Crystal record: Cd2PCl2 (C2/m)

This crystal was modelled from Hg2PCl2 (C2/m) by replacing Hg by Cd.

Method
We optimised the atoms and lattice with plane-wave r2SCAN in our DFT code, keeping the symmetry. We then ran the hybrid HSE06 (our DFT code) on the result. For comparison we relaxed it with PBEsol (our DFT code).

Computing times, on virtual CPUs of a shared AMD EPYC server
Method | k-points | One run
r2SCAN (our DFT code) | 5×5×4 | 67 s on 1 CPU
PBEsol (our DFT code) | 5×5×4 | 47 s on 1 CPU
r2SCAN+rVV10 (VASP) | 5×5×4 | not given
MS0 (VASP) | 5×5×4 | not given
HSE06 (our DFT code) | 3×3×2 | 61 s on 1 CPU
DD-RSH-CAM+SOC (our DFT code) | 3×3×2 | 3.2 min on 4 CPUs
HSE06+BSE (VASP) | 5×5×5 | not given
One run is the wall time to compute the 10-atom cell from scratch, at fixed geometry with those k-points, plus any analysis of its bands, orbitals and charges, which differs between methods. One run of DD-RSH-CAM+SOC (our DFT code) leaves out the run for its permittivity. The time of a method with +BSE in its name includes its semilocal bands and screening, but not the run whose gap it borrows.

A machine-learned potential finds that this structure, once disturbed, distorts and gains at least 16 meV per atom. The formation energy's elemental references include orthorhombic P.

Structure
data_Cd2PCl2
_symmetry_space_group_name_H-M 'C2/m'
_symmetry_Int_Tables_number 12
_cell_length_a 8.865
_cell_length_b 7.978
_cell_length_c 7.66
_cell_angle_alpha 90
_cell_angle_beta 115.74
_cell_angle_gamma 90
loop_
_atom_site_label
_atom_site_fract_x
_atom_site_fract_y
_atom_site_fract_z
P1 0.1356 0 0.0899
Cl1 0 0.2292 0.5
Cl2 0.6168 0 0.2184
Cd1 0.25 0.25 0
Cd2 0.1878 0 0.4368

Stability
At 0 K, r2SCAN finds it unstable, with imaginary vibration at the zone centre (down to 40i cm⁻¹).

Properties
Band gap (eV): r2SCAN gives 2.31, HSE06 gives 2.80, PBEsol gives 1.91
Formation energy (eV/atom): r2SCAN gives −0.877, PBEsol gives −0.690
Volume per atom (Å³): r2SCAN gives 24.40, PBEsol gives 23.72
Harmonic-mean electron mass (m_e): r2SCAN gives 0.369, PBEsol gives 0.338
Long-wavelength refractive index: r2SCAN gives 2.24, PBEsol gives 2.39

In r2SCAN the gap is indirect; the valence edge is mainly P p. The machine-learned potential MACE-MPA-0 disagrees on the volume per atom, giving 26.13 Å³. Excitons were added by the Bethe-Salpeter equation (HSE06+BSE, in VASP), on r2SCAN bands moved rigidly to the gap of HSE06. The equation's k-mesh and limited bands can put its refractive index 5% off, or 10% near the absorption edge. HSE06's gap is often 1 to 3 eV too narrow in a wide-gap crystal, and about 1 eV in a thin film, which puts the excitons too low by as much, and an index up to 15% too high. In HSE06+BSE, the mean refractive index at 589 nm is 2.57.